Fe3Si2 (R-3m)

This crystal was built from Fe3Sn2 (R-3m) by replacing Sn by Si.

VASP relaxed the cell in PBEsol, with PBE PAW potentials (Si, Fe), a 450 eV cutoff, Gaussian smearing of 0.1 eV. That geometry also served for r2SCAN (VASP). A copy was also relaxed with the machine-learned potential MACE-MPA-0.

Computing times, on virtual CPUs of a shared Intel Xeon server
Method | k-points | One run
PBEsol (VASP) | 7×7×7 | not given
r2SCAN (VASP) | 7×7×7 | not given
MACE-MPA-0 | n/a | under 1 s on 1 CPU
PBEsol+DMFT (w2dynamics) | 8×8×8 | 6.2 min on 8 CPUs
One run is the wall time to compute the 10-atom cell from scratch, at fixed geometry with those k-points, plus any analysis of its bands, orbitals and charges, which differs between methods. DMFT's k-points and times are for primitive cells, which can have fewer atoms, and one run covers its bands and all the iterations of its loop.

The density of states is a broadened average over interpolated bands, and can be 20% or more from the value at the Fermi level itself. Bulk Fe3Si2 was computed with parallel spins. At its relaxed geometry under PBEsol, one antiparallel start ends about 145 meV per magnetic atom higher, and no other order was tried.

The crystal is trigonal, R-3m (No. 166, hexagonal axes), with a = 4.834 Å, c = 17.924 Å. Its sites are Fe 18h (0.0037, 0.5019, 0.1062); Si 6c (0, 0, 0.1156), 6c (0, 0, 0.3329).

Property | PBEsol | MACE-MPA-0 | r2SCAN
Formation energy (eV/atom) | −0.388 | −0.262 | n/a
Spin moment per atom (μB) | 0.92 | n/a | 1.14
Volume per atom (Å³) | 12.09 | 12.33 | n/a
Bulk modulus (GPa) | n/a | 143 | n/a
Density of states at E_F (states/eV per atom) | 0.74 | n/a | 0.56

It has no band gap in PBEsol, and the states at the Fermi level are mainly Fe d. Dynamical mean-field theory (PBEsol+DMFT in w2dynamics; U = 6.6 eV and J = 0.82 eV on Fe d) describes the paramagnet at 600 K. Such results depend on U and J. The paramagnet is a metal whose quasiparticles are damped, so its mass enhancement is rough. It has a mass enhancement of 2.2 and unscreened d moments of up to 0.9 μB.

At 0 K, MACE-MPA-0 finds no imaginary vibration in a supercell of 80 atoms.